Ca4Au5In (P4/mmm)

The starting structure is a calculated one from the Alexandria database (agm003646138).

How was it computed?
Our DFT code relaxed the cell in r2SCAN, with our DFT code's soft PAW datasets, plane waves to 500 eV, Gaussian smearing of 0.1 eV. That geometry also served for the hybrid HSE06 (our DFT code) and r2SCAN+SOC (our DFT code). A copy was also relaxed with PBEsol (our DFT code).

Computing times, on virtual CPUs of a shared AMD EPYC server
Method | k-points | One run
r2SCAN (our DFT code) | 8×8×2 | 65 s on 1 CPU
r2SCAN (VASP) | 8×8×2 | not given
PBEsol (our DFT code) | 8×8×2 | 39 s on 1 CPU
MS0 (VASP) | 8×8×2 | not given
r2SCAN+SOC (our DFT code) | 8×8×2 | 68 s on 2 CPUs
HSE06 (our DFT code) | 8×8×2 | 40 s on 6 CPUs
HISS (our DFT code) | 8×8×2 | 48 s on 6 CPUs
One run is the wall time to compute the 10-atom cell from scratch, at fixed geometry with those k-points, plus any analysis of its bands, orbitals and charges, which differs between methods.

HSE06 tends to make a metal's bands too wide and its moments too large, so a GGA is often nearer to measurement. The density of states is a broadened average over interpolated bands, and can be 20% or more from the value at the Fermi level itself.

Where are the atoms?
The crystal is tetragonal (P4/mmm). Its primitive cell in JSON:
{"lattice_angstrom": [[3.6033, 0.0, 0.0], [0.0, 3.6033, 0.0], [0.0, 0.0, 17.5676]], "species": ["Ca", "Ca", "Ca", "Ca", "In", "Au", "Au", "Au", "Au", "Au"], "fractional": [[0.0, 0.0, 0.1026], [0.0, 0.0, 0.8974], [0.0, 0.0, 0.3092], [0.0, 0.0, 0.6908], [0.0, 0.0, 0.5], [0.5, 0.5, 0.0], [0.5, 0.5, 0.2055], [0.5, 0.5, 0.7945], [0.5, 0.5, 0.4094], [0.5, 0.5, 0.5906]]}

What is known of its stability?
At 0 K, PBEsol finds no imaginary vibration at the zone centre.

What does the calculation predict?
Property | Method and value
Formation energy (eV/atom) | r2SCAN gives −0.717, PBEsol gives −0.654
Volume per atom (Å³) | r2SCAN gives 22.81, PBEsol gives 22.12
Bulk modulus (GPa) | PBEsol gives 62
Density of states at E_F (states/eV per atom) | r2SCAN gives 0.55, HSE06 gives 0.48, PBEsol gives 0.56, r2SCAN+SOC gives 0.47
Highest phonon at Γ (cm⁻¹) | PBEsol gives 205

It has no band gap in r2SCAN. It has none in HSE06 or HISS either.